Computed properties of PdIr6Sn4 (P3m1)

This crystal was derived from PdNi6Ge4 (P3m1; itself made from Ni7Ge4 by substitution) by replacing Ge by Sn, then replacing Ni by Ir.

Method
VASP relaxed the cell in PBEsol, with PBE PAW potentials (Pd, Sn_d, Ir), a 450 eV cutoff, Gaussian smearing of 0.1 eV. A copy was also relaxed with the machine-learned potential PET-OMat-S.

Computing times, on virtual CPUs of a shared Intel Xeon server
Method | k-points | One run
PBEsol (VASP) | 8×8×3 | not given
r2SCAN (GPAW) | 8×8×3 | 19 min on 8 CPUs
RPA@r2SCAN (VASP) | n/a | not given
PET-OMat-S | n/a | under 1 s on 1 CPU
One run is the wall time to compute the 11-atom cell from scratch, at fixed geometry with those k-points, plus any analysis of its bands, orbitals and charges, which differs between methods. The RPA's time for a cell covers about twenty starts of its program, on the primitive cell and several k-meshes, which count as one run.

A machine-learned potential finds that this structure, once disturbed, distorts and gains at least 35 meV per atom. The density of states is a broadened average over interpolated bands, and can be 20% or more from the value at the Fermi level itself.

Structure
Trigonal, P3m1 (No. 156), with a = 4.422 Å, c = 11.035 Å
Ir 1a (0, 0, 0.3740), 1a (0, 0, 0.8798), 1a (0, 0, 0.1180), 1a (0, 0, 0.6264), 1c (2/3, 1/3, 0.4961), 1b (1/3, 2/3, 0.7568)
Sn 1c (2/3, 1/3, 0.2376), 1c (2/3, 1/3, 0.7534), 1b (1/3, 2/3, 0.0021), 1b (1/3, 2/3, 0.5050)
Pd 1b (1/3, 2/3, 0.2509)

Properties
Property | PBEsol | PET-OMat-S
Formation energy (eV/atom) | 0.010 | 0.018
Volume per atom (Å³) | 16.98 | 17.66
Density of states within 0.4 eV of E_F (states/eV per atom) | 0.66 | n/a

It has no band gap in PBEsol, and the states at the Fermi level are mainly Ir d.

Stability
At 0 K, PET-OMat-S finds it unstable against strain. The RPA's numerical error is about 5 meV per atom in a crystal with a clear gap and 15 in one without, or at times three times that, so it doesn't resolve smaller differences. In RPA@r2SCAN (VASP), at the PBEsol geometry and so with some strain energy, this crystal's formation energy from the elements is −0.064 eV/atom.